Hexagonal TaNbW2Te8 from first principles

This crystal was modelled from TaNbW2Se8 (P-6m2; itself made from WSe2 by substitution) by replacing Se by Te.

Structure relaxed by rev-vdW-DF2 in the program Quantum ESPRESSO. Relaxed separately: LDA (VASP).

Computing times, on virtual CPUs of a shared server
Method | k-points | One run
rev-vdW-DF2 (Quantum ESPRESSO) | 10×10×1 | 2.2 min on 8 CPUs
LDA (VASP) | 10×10×1 | not given
One run is the wall time to compute the 12-atom cell from scratch, at fixed geometry with those k-points, plus any analysis of its bands, orbitals and charges, which differs between methods.

The density of states is a broadened average over interpolated bands, and can be 20% or more from the value at the Fermi level itself.

The crystal is hexagonal (P-6m2). Its primitive cell in extended XYZ format, in Å:
12
Lattice="1.8066 3.1292 0 1.8066 -3.1292 0 0 0 -27.9529" pbc="T T T"
Te 1.807 1.043 -1.866
Te 1.807 -1.043 -22.774
Te 1.807 1.043 -26.086
Te 1.807 -1.043 -19.178
Te 1.807 1.043 -15.836
Te 1.807 -1.043 -8.775
Te 1.807 1.043 -12.117
Te 1.807 -1.043 -5.179
Nb 1.807 -1.043 0
Ta 1.807 -1.043 -13.976
W 1.807 1.043 -20.977
W 1.807 1.043 -6.976

Property | Method and value
Formation energy (eV/atom) | rev-vdW-DF2 gives −0.183, LDA gives −0.238
Volume per atom (Å³) | rev-vdW-DF2 gives 26.34, LDA gives 24.63
Density of states within 0.4 eV of E_F (states/eV per atom) | rev-vdW-DF2 gives 0.45, LDA gives 0.44

It has no band gap in rev-vdW-DF2, and the states at the Fermi level are mainly Te p, Nb d and Ta d.